Orthorhombic Mn2Au2P from first principles

The starting structure is that of Pd2Cu2P (Ccc2), with Cu replaced by Mn, and Pd replaced by Au.

Method
VASP relaxed the atoms and the lattice in PBE, with PBE PAW potentials (P, Mn_pv, Au), a 520 eV cutoff, Gaussian smearing of 0.1 eV and 5×5×4 k-points along the computed cell's own vectors. The spins are collinear and spin–orbit coupling is left out, so no moment has an orbital part. An atom's moment is the part within a sphere round it, so the atoms' moments needn't add up to the cell's. In a test, such moments on V to Ni lay typically 0.2 to 0.4 μB from measured ordered moments. In a test, a search of spin orders like the one below ended with antiparallel spins for three in four known antiferromagnets, and with parallel ones for seven in eight ferromagnets.

Computing times, on virtual CPUs of a shared server
Method | k-points | Work | Runs | Total CPU time
PBE (VASP) | 5×5×4 | 1 cell of 10 atoms, relaxed | 15 | 3 h
A total includes any relaxation, mostly from another method's geometry, and further runs for band edges, spin states, other properties or references, whose cells and meshes can differ.

A machine-learned potential finds that the relaxed structure, once disturbed, distorts and gains about 33 meV per atom or more. The atoms moved far, or the cell changed much in shape, as it relaxed. So its bonds may not be those of the starting structure. The PBE formation energy is against the pure elements, each relaxed by the same method, and has no fitted corrections. In a test on known compounds, such values lay typically 0.05 eV per atom from measured enthalpies, and over 0.18 in one case of ten. It doesn't show whether the crystal is stable against other compounds.

Structure
The crystal is orthorhombic (Cccm). Its 10-atom cell in JSON:
{"lattice_angstrom": [[3.3412, -3.9181, 0.0], [3.3412, 3.9181, 0.0], [0.0, 0.0, 6.3293]], "species": ["P", "P", "Mn", "Mn", "Mn", "Mn", "Au", "Au", "Au", "Au"], "fractional": [[0.0, 0.5, 0.1], [0.5, 0.0, 0.6], [0.7987, 0.2013, 0.35], [0.2013, 0.7987, 0.35], [0.2013, 0.7987, 0.85], [0.7987, 0.2013, 0.85], [0.769, 0.6445, 0.6], [0.231, 0.3555, 0.6], [0.3555, 0.231, 0.1], [0.6445, 0.769, 0.1]]}

Spin moments in μB, in the same order of atoms:
PBE: 0.00 0.00 3.47 −3.47 3.47 −3.47 0.00 0.00 0.00 0.00

Results
Property | Method and value
Net spin moment of the 10-atom cell | PBE gives 0.00 μB
Formation energy | PBE gives −0.025 eV/atom
Volume | PBE gives 16.57 Å³ per atom

In PBE the state given has antiparallel spins that cancel, and no gap or one of under 0.1 eV. Its spins started with sizes of 4 μB on Mn. The crystal was first relaxed from a start with parallel spins, and two other patterns of signs were then tried at that geometry. The lower lay 39 meV per atom of Mn below the first state, so it was relaxed in its turn and is the one given. The first had parallel spins, with a net moment of 14.15 μB for this cell. An order that wasn't tried may lie lower. The relaxation kept the symmetry of the atoms and their starting spins. Any distortions of under 0.02 Å were then averaged out. The crystal started in the space group Ccc2 and ended in Cccm. That change may belong to this one state at 0 K, and need not be seen in a sample.